Relaxed structures: Cu2O

Biaxial strain was applied to Cu2O in the (111) plane. Positive strain is tensile. The atoms and the rest of the lattice relaxed, so that the only stress is the imposed one.

Cu2O (Pn-3m), -1.2% biaxial strain in the (111) plane, relaxed in PBE (VASP):
{"group": "R-3m", "cell": {"a": 6.02, "c": 7.621}, "sites": [["Cu", "3b", 0, 0, 0.5], ["Cu", "9d", 0, 0.5, 0.5], ["O", "6c", 0, 0, 0.2549]]}

Cu2O (Pn-3m), +1.2% biaxial strain in the (111) plane, relaxed in PBE (VASP):
{"group": "R-3m", "cell": {"a": 6.166, "c": 7.307}, "sites": [["Cu", "3a", 0, 0, 0], ["Cu", "9e", 0, 0.5, 0], ["O", "6c", 0, 0, 0.2551]]}

Cu2O (Pn-3m), +2.4% biaxial strain in the (111) plane, relaxed in PBE (VASP):
{"group": "R-3m", "cell": {"a": 6.239, "c": 7.157}, "sites": [["Cu", "3a", 0, 0, 0], ["Cu", "9e", 0, 0.5, 0], ["O", "6c", 0, 0, 0.2603]]}

Cu2O (Pn-3m), +2.4% biaxial strain in the (111) plane, other dimensions held, relaxed in PBE (VASP):
{"group": "R-3m", "cell": {"a": 6.239, "c": 7.463}, "sites": [["Cu", "3a", 0, 0, 0], ["Cu", "9e", 0, 0.5, 0], ["O", "6c", 0, 0, 0.2534]]}
